Relaxed structures: TaN

Biaxial strain was applied to TaN in the (10-10) plane. Positive strain is tensile. The atoms and the rest of the lattice relaxed, so that the only stress is the imposed one.

TaN (P-6m2), relaxed in vdW-DF3-opt2 (Quantum ESPRESSO):
{"group": "P-6m2", "cell": {"a": 2.937, "c": 2.888}, "sites": [["N", "1b", 0, 0, 0.5], ["Ta", "1e", "2/3", "1/3", 0]]}

TaN (P-6m2), relaxed in HSE03 (our DFT code):
{"group": "P-6m2", "cell": {"a": 2.93, "c": 2.876}, "sites": [["N", "1b", 0, 0, 0.5], ["Ta", "1e", "2/3", "1/3", 0]]}

TaN (P-6m2), -1.2% biaxial strain in the (10-10) plane, relaxed in r2SCAN (our DFT code):
{"group": "Amm2", "cell": {"a": 2.85, "b": 2.901, "c": 5.119}, "sites": [["N", "2b", 0.5, 0, 0.3331], ["Ta", "2a", 0, 0, 0.0003]]}

TaN (P-6m2), -1.2% biaxial strain in the (10-10) plane, relaxed in PBEsol (our DFT code):
{"group": "Amm2", "cell": {"a": 2.836, "b": 2.889, "c": 5.099}, "sites": [["N", "2b", 0.5, 0, 0.333], ["Ta", "2a", 0, 0, 0.0004]]}

TaN (P-6m2), -1.2% biaxial strain in the (10-10) plane, relaxed in vdW-DF3-opt2 (Quantum ESPRESSO):
{"group": "Amm2", "cell": {"a": 2.853, "b": 2.902, "c": 5.122}, "sites": [["N", "2b", 0.5, 0, 0.333], ["Ta", "2a", 0, 0, 0.0003]]}

TaN (P-6m2), -1.2% biaxial strain in the (10-10) plane, relaxed in HSE06 (our DFT code):
{"group": "Amm2", "cell": {"a": 2.84, "b": 2.893, "c": 5.103}, "sites": [["N", "2b", 0.5, 0, 0.3331], ["Ta", "2a", 0, 0, 0.0003]]}

TaN (P-6m2), -1.2% biaxial strain in the (10-10) plane, relaxed in HSE03 (our DFT code):
{"group": "Amm2", "cell": {"a": 2.841, "b": 2.894, "c": 5.106}, "sites": [["N", "2b", 0.5, 0, 0.3331], ["Ta", "2a", 0, 0, 0.0003]]}

TaN (P-6m2), -1.2% biaxial strain in the (10-10) plane, relaxed in LDA (SIESTA):
{"group": "Amm2", "cell": {"a": 2.818, "b": 2.872, "c": 5.069}, "sites": [["N", "2b", 0.5, 0, 0.3329], ["Ta", "2a", 0, 0, 0.0004]]}

TaN (P-6m2), -2.4% biaxial strain in the (10-10) plane, relaxed in r2SCAN (our DFT code):
{"group": "Amm2", "cell": {"a": 2.815, "b": 2.866, "c": 5.153}, "sites": [["N", "2b", 0.5, 0, 0.3326], ["Ta", "2a", 0, 0, 0.0007]]}

TaN (P-6m2), -2.4% biaxial strain in the (10-10) plane, relaxed in PBEsol (our DFT code):
{"group": "Amm2", "cell": {"a": 2.802, "b": 2.854, "c": 5.135}, "sites": [["N", "2b", 0.5, 0, 0.3324], ["Ta", "2a", 0, 0, 0.0009]]}

TaN (P-6m2), -2.4% biaxial strain in the (10-10) plane, relaxed in vdW-DF3-opt2 (Quantum ESPRESSO):
{"group": "Amm2", "cell": {"a": 2.819, "b": 2.867, "c": 5.156}, "sites": [["N", "2b", 0.5, 0, 0.3325], ["Ta", "2a", 0, 0, 0.0009]]}

TaN (P-6m2), -2.4% biaxial strain in the (10-10) plane, relaxed in HSE06 (our DFT code):
{"group": "Amm2", "cell": {"a": 2.806, "b": 2.858, "c": 5.135}, "sites": [["N", "2b", 0.5, 0, 0.3326], ["Ta", "2a", 0, 0, 0.0007]]}

TaN (P-6m2), -2.4% biaxial strain in the (10-10) plane, relaxed in HSE03 (our DFT code):
{"group": "Amm2", "cell": {"a": 2.807, "b": 2.859, "c": 5.138}, "sites": [["N", "2b", 0.5, 0, 0.3326], ["Ta", "2a", 0, 0, 0.0007]]}

TaN (P-6m2), -2.4% biaxial strain in the (10-10) plane, relaxed in LDA (SIESTA):
{"group": "Amm2", "cell": {"a": 2.784, "b": 2.837, "c": 5.106}, "sites": [["N", "2b", 0.5, 0, 0.3323], ["Ta", "2a", 0, 0, 0.0011]]}

TaN (P-6m2), -3.6% biaxial strain in the (10-10) plane, relaxed in r2SCAN (our DFT code):
{"group": "Amm2", "cell": {"a": 2.781, "b": 2.83, "c": 5.187}, "sites": [["N", "2b", 0.5, 0, 0.332], ["Ta", "2a", 0, 0, 0.0013]]}

TaN (P-6m2), -3.6% biaxial strain in the (10-10) plane, relaxed in PBEsol (our DFT code):
{"group": "Amm2", "cell": {"a": 2.767, "b": 2.819, "c": 5.172}, "sites": [["N", "2b", 0.5, 0, 0.3317], ["Ta", "2a", 0, 0, 0.0016]]}

TaN (P-6m2), -3.6% biaxial strain in the (10-10) plane, relaxed in LDA (GPAW):
{"group": "Amm2", "cell": {"a": 2.745, "b": 2.799, "c": 5.139}, "sites": [["N", "2b", 0.5, 0, 0.3316], ["Ta", "2a", 0, 0, 0.0017]]}

TaN (P-6m2), -3.6% biaxial strain in the (10-10) plane, relaxed in vdW-DF3-opt2 (Quantum ESPRESSO):
{"group": "Amm2", "cell": {"a": 2.784, "b": 2.832, "c": 5.193}, "sites": [["N", "2b", 0.5, 0, 0.3318], ["Ta", "2a", 0, 0, 0.0016]]}

TaN (P-6m2), -3.6% biaxial strain in the (10-10) plane, relaxed in HSE06 (our DFT code):
{"group": "Amm2", "cell": {"a": 2.771, "b": 2.822, "c": 5.169}, "sites": [["N", "2b", 0.5, 0, 0.332], ["Ta", "2a", 0, 0, 0.0014]]}

TaN (P-6m2), -3.6% biaxial strain in the (10-10) plane, relaxed in HSE03 (our DFT code):
{"group": "Amm2", "cell": {"a": 2.772, "b": 2.824, "c": 5.173}, "sites": [["N", "2b", 0.5, 0, 0.332], ["Ta", "2a", 0, 0, 0.0014]]}

TaN (P-6m2), -3.6% biaxial strain in the (10-10) plane, other dimensions held, relaxed in r2SCAN (our DFT code):
{"group": "Amm2", "cell": {"a": 2.781, "b": 2.83, "c": 5.086}, "sites": [["N", "2b", 0.5, 0, 0.3323], ["Ta", "2a", 0, 0, 0.001]]}

TaN (P-6m2), -3.6% biaxial strain in the (10-10) plane, other dimensions held, relaxed in PBEsol (our DFT code):
{"group": "Amm2", "cell": {"a": 2.767, "b": 2.819, "c": 5.065}, "sites": [["N", "2b", 0.5, 0, 0.3321], ["Ta", "2a", 0, 0, 0.0012]]}

TaN (P-6m2), -3.6% biaxial strain in the (10-10) plane, other dimensions held, relaxed in vdW-DF3-opt2 (Quantum ESPRESSO):
{"group": "Amm2", "cell": {"a": 2.784, "b": 2.832, "c": 5.088}, "sites": [["N", "2b", 0.5, 0, 0.3322], ["Ta", "2a", 0, 0, 0.0011]]}

TaN (P-6m2), -3.6% biaxial strain in the (10-10) plane, other dimensions held, relaxed in HSE06 (our DFT code):
{"group": "Amm2", "cell": {"a": 2.771, "b": 2.822, "c": 5.071}, "sites": [["N", "2b", 0.5, 0, 0.3324], ["Ta", "2a", 0, 0, 0.001]]}

TaN (P-6m2), -3.6% biaxial strain in the (10-10) plane, other dimensions held, relaxed in HSE03 (our DFT code):
{"group": "Amm2", "cell": {"a": 2.772, "b": 2.824, "c": 5.074}, "sites": [["N", "2b", 0.5, 0, 0.3324], ["Ta", "2a", 0, 0, 0.001]]}

TaN (P-6m2), -3.6% biaxial strain in the (10-10) plane, other dimensions held, relaxed in LDA (SIESTA):
{"group": "Amm2", "cell": {"a": 2.75, "b": 2.802, "c": 5.034}, "sites": [["N", "2b", 0.5, 0, 0.3321], ["Ta", "2a", 0, 0, 0.0013]]}
